Computed properties of CsRbAl2As2O7 (Imm2)

This crystal was modelled from Cs2Al2As2O7 (Imm2) by replacing 50% of the Cs by Rb in an ordered pattern.

Structure relaxed by r2SCAN in the program VASP. Also run on that structure: the hybrid HSE06@PBE (GPAW). Relaxed separately: PBEsol (VASP) and the machine-learned potential MACE-MPA-0.

Computing times, on virtual CPUs of a shared Intel Xeon server
Method | k-points | One run
r2SCAN (VASP) | 5×5×5 | not given
r2SCAN (GPAW) | 5×5×5 | 11 min on 4 CPUs
PBEsol (VASP) | 5×5×5 | not given
LAK (VASP) | 5×5×5 | not given
HSE06@PBE (GPAW) | 3×3×3 | 4.1 min on 4 CPUs
MACE-MPA-0 | n/a | under 1 s on 1 CPU
One run is the wall time to compute the 13-atom cell from scratch, at fixed geometry with those k-points, plus any analysis of its bands, orbitals and charges, which differs between methods.

Band gap (eV): r2SCAN gives 4.11, HSE06@PBE gives 4.90, PBEsol gives 3.64
Formation energy (eV/atom): r2SCAN gives −2.353, PBEsol gives −2.182, MACE-MPA-0 gives −2.268
Volume per atom (Å³): r2SCAN gives 18.31, PBEsol gives 18.25, MACE-MPA-0 gives 19.00
Bulk modulus (GPa): MACE-MPA-0 gives 44
Harmonic-mean electron mass (m_e): r2SCAN gives 1.097, PBEsol gives 1.169

In r2SCAN the gap is indirect; the valence edge is mainly O p and As p.

At 0 K, MACE-MPA-0 finds no imaginary vibration at the zone centre.

Orthorhombic, Imm2 (No. 44), with a = 5.504 Å, b = 9.800 Å, c = 8.826 Å
O 8e (0.257, 0.260, 0.003), 2a (0, 0, 0.989), 4d (0, 0.157, 0.260)
Al 4d (0, 0.164, 0.060)
As 4d (0, 0.297, 0.386)
Rb 2a (0, 0, 0.652)
Cs 2b (1/2, 0, 0.302)